Crystal record: Rb2Na2Mg3ZnAs4 (Fmm2)

Rb2Na2Mg3ZnAs4 was derived from KNaMg2As2 (P4mm) by replacing K by Rb, then replacing 25% of the Mg by Zn in an ordered pattern.

HSE06: hybrid DFT (our DFT code), gave the structure
r2SCAN: meta-GGA DFT (our DFT code), relaxed for itself
mBJ: DFT with a model potential (VASP), at the HSE06 geometry
PBE0-1/3: hybrid DFT (VASP), at the HSE06 geometry

Computing times, on virtual CPUs of a shared AMD EPYC server
Method | k-points | One run
HSE06 (our DFT code) | 4×4×4 | 92 s on 4 CPUs
HSE06 (VASP) | 3×3×3 | not given
r2SCAN (our DFT code) | 4×4×4 | 82 s on 1 CPU
mBJ (VASP) | 4×4×4 | not given
PBE0-1/3 (VASP) | 2×2×2 | not given
One run is the wall time to compute the 12-atom cell from scratch, at fixed geometry with those k-points, plus any analysis of its bands, orbitals and charges, which differs between methods. Semilocal runs correct the energies, forces and stresses of HSE06 (VASP) for a coarse k-mesh, and a single run's time leaves them out.

PBE0-1/3 is a global hybrid on PBE, with a third of exact exchange in place of PBE0's quarter. PBE0-1/3 typically makes a semiconductor's gap 1.1 eV too wide.

The crystal is orthorhombic (Fmm2). Its primitive cell in POSCAR format:
Rb2Na2Mg3ZnAs4
1.0
-4.427 4.3924 0
-4.427 -4.3924 0
4.427 0 8.2257
Na Zn Mg Rb As
2 1 3 2 4
Direct
0.1563 0.6801 0.3364
0.6801 0.1563 0.3364
0.0648 0.0648 0.6296
0.5604 0.5604 0.6208
0.5622 0.0622 0.6244
0.0622 0.5622 0.6244
0.0019 0.0019 0.9981
0.4962 0.4962 0.9981
0.212 0.212 0.4312
0.7192 0.7192 0.4312
0.3972 0.9045 0.8017
0.9045 0.3972 0.8017

Band gap (eV): HSE06 gives 1.24, r2SCAN gives 1.08, mBJ gives 1.93, PBE0-1/3 gives 2.31
Formation energy (eV/atom): HSE06 gives −0.669, r2SCAN gives −0.721
Volume per atom (Å³): HSE06 gives 26.66, r2SCAN gives 26.44
Harmonic-mean electron mass (m_e): r2SCAN gives 0.148, mBJ gives 0.237

In HSE06 the gap is nearly direct in this ordered cell. vdW-DF2 typically makes a semiconductor's gap 1.0 eV too narrow. VdW-DF2 in the program VASP disagrees on the band gap, giving 0.29 eV. Local-orbital rev-vdW-DF2 in the program CP2K disagrees on the band gap, giving 0.45 eV.

At 0 K, PBEsol in our DFT code finds no imaginary vibration at the zone centre.